Relaxed structures: MnCuGa

Films of MnCuGa with (10-10) faces were cut to different thicknesses. Each has the bulk's composition, and bare surfaces. Indices refer to the conventional cell of the ordered crystal (P-62m). The in-plane lattice was held at the bulk's, and all atoms relaxed.

The (10-10) surface of MnCuGa (P-62m), 8.1 Å film, spin-polarized, relaxed in r2SCAN:
12
Lattice="7.0658 0 0 0 2.8226 0 0 0 19.0382" pbc="T T F"
Ga 1.403 1.411 6.343
Cu 3.449 0 6.467
Mn 6.229 0 6.513
Ga 4.586 1.411 8.163
Cu 0.035 1.411 8.556
Mn 2.188 0 8.794
Mn 5.721 0 10.244
Cu 3.568 1.411 10.482
Ga 1.053 1.411 10.875
Mn 2.696 0 12.525
Cu 6.982 0 12.571
Ga 4.936 1.411 12.695

The (10-10) surface of MnCuGa (P-62m), 8.1 Å film, spin-polarized, relaxed in PBEsol:
12
Lattice="6.9772 0 0 0 2.7146 0 0 0 19.0382" pbc="T T F"
Ga 1.332 1.357 6.402
Cu 3.445 0 6.479
Mn 6.085 0 6.582
Ga 4.547 1.357 8.257
Cu 0.046 1.357 8.557
Mn 2.21 0 8.757
Mn 5.699 0 10.281
Cu 3.534 1.357 10.481
Ga 1.058 1.357 10.782
Mn 2.597 0 12.456
Cu 6.934 0 12.56
Ga 4.821 1.357 12.636

The (10-10) surface of MnCuGa (P-62m), 14.1 Å film, spin-polarized, relaxed in r2SCAN:
21
Lattice="7.0658 0 0 0 2.8226 0 0 0 25.0763" pbc="T T F"
Ga 1.412 1.411 6.303
Cu 3.482 0 6.433
Mn 6.231 0 6.48
Ga 4.605 1.411 8.168
Cu 0.044 1.411 8.503
Mn 2.221 0 8.718
Mn 5.727 0 10.247
Cu 3.526 1.411 10.483
Ga 1.038 1.411 10.762
Mn 2.592 0 12.538
Cu 7.014 0 12.538
Ga 4.929 1.411 12.538
Ga 1.038 1.411 14.314
Cu 3.526 1.411 14.593
Mn 5.727 0 14.829
Mn 2.221 0 16.358
Cu 0.044 1.411 16.573
Ga 4.605 1.411 16.909
Cu 3.482 0 18.644
Mn 6.231 0 18.596
Ga 1.412 1.411 18.774

The (10-10) surface of MnCuGa (P-62m), 14.1 Å film, spin-polarized, relaxed in PBEsol:
21
Lattice="6.9772 0 0 0 2.7146 0 0 0 25.0763" pbc="T T F"
Ga 1.332 1.357 6.39
Cu 3.457 0 6.481
Mn 6.086 0 6.575
Ga 4.551 1.357 8.282
Cu 0.042 1.357 8.546
Mn 2.22 0 8.73
Mn 5.687 0 10.305
Cu 3.493 1.357 10.515
Ga 1.053 1.357 10.745
Mn 2.555 0 12.538
Cu 6.953 0 12.538
Ga 4.864 1.357 12.538
Ga 1.053 1.357 14.332
Cu 3.493 1.357 14.561
Mn 5.687 0 14.771
Mn 2.22 0 16.347
Cu 0.042 1.357 16.531
Ga 4.551 1.357 16.794
Mn 6.086 0 18.502
Cu 3.457 0 18.595
Ga 1.332 1.357 18.686

The (10-10) surface of MnCuGa (P-62m), 20.1 Å film, spin-polarized, relaxed in r2SCAN:
30
Lattice="7.0658 0 0 0 2.8226 0 0 0 31.1145" pbc="T T F"
Ga 1.415 1.411 6.257
Cu 3.488 0 6.381
Mn 6.231 0 6.425
Ga 4.611 1.411 8.12
Cu 0.047 1.411 8.451
Mn 2.228 0 8.664
Mn 5.735 0 10.203
Cu 3.53 1.411 10.438
Ga 1.042 1.411 10.709
Mn 2.598 0 12.499
Cu 7.037 0 12.497
Ga 4.944 1.411 12.491
Ga 1.041 1.411 14.314
Cu 3.523 1.411 14.538
Mn 5.749 0 14.759
Mn 2.216 0 16.355
Cu 7.056 1.411 16.576
Ga 4.573 1.411 16.8
Cu 3.505 0 18.618
Mn 6.131 0 18.615
Ga 1.411 1.411 18.624
Ga 4.575 1.411 20.406
Cu 7.063 1.411 20.677
Mn 2.202 0 20.911
Mn 5.761 0 22.451
Cu 3.58 1.411 22.664
Ga 1.078 1.411 22.994
Mn 2.698 0 24.69
Cu 7.021 0 24.734
Ga 4.948 1.411 24.858

The (10-10) surface of MnCuGa (P-62m), 20.1 Å film, spin-polarized, relaxed in PBEsol:
30
Lattice="6.9772 0 0 0 2.7146 0 0 0 31.1145" pbc="T T F"
Ga 1.334 1.357 6.385
Cu 3.459 0 6.477
Mn 6.087 0 6.571
Ga 4.552 1.357 8.28
Cu 0.043 1.357 8.542
Mn 2.222 0 8.723
Mn 5.692 0 10.305
Cu 3.494 1.357 10.511
Ga 1.055 1.357 10.739
Mn 2.553 0 12.537
Cu 6.964 0 12.539
Ga 4.865 1.357 12.532
Ga 1.05 1.357 14.357
Cu 3.486 1.357 14.551
Mn 5.695 0 14.75
Mn 2.206 0 16.365
Cu 6.975 1.357 16.563
Ga 4.539 1.357 16.757
Cu 3.475 0 18.576
Mn 6.042 0 18.578
Ga 1.377 1.357 18.583
Ga 4.544 1.357 20.376
Cu 0.005 1.357 20.603
Mn 2.203 0 20.809
Mn 5.711 0 22.391
Cu 3.531 1.357 22.573
Ga 1.063 1.357 22.835
Mn 2.599 0 24.543
Cu 6.948 0 24.637
Ga 4.823 1.357 24.729
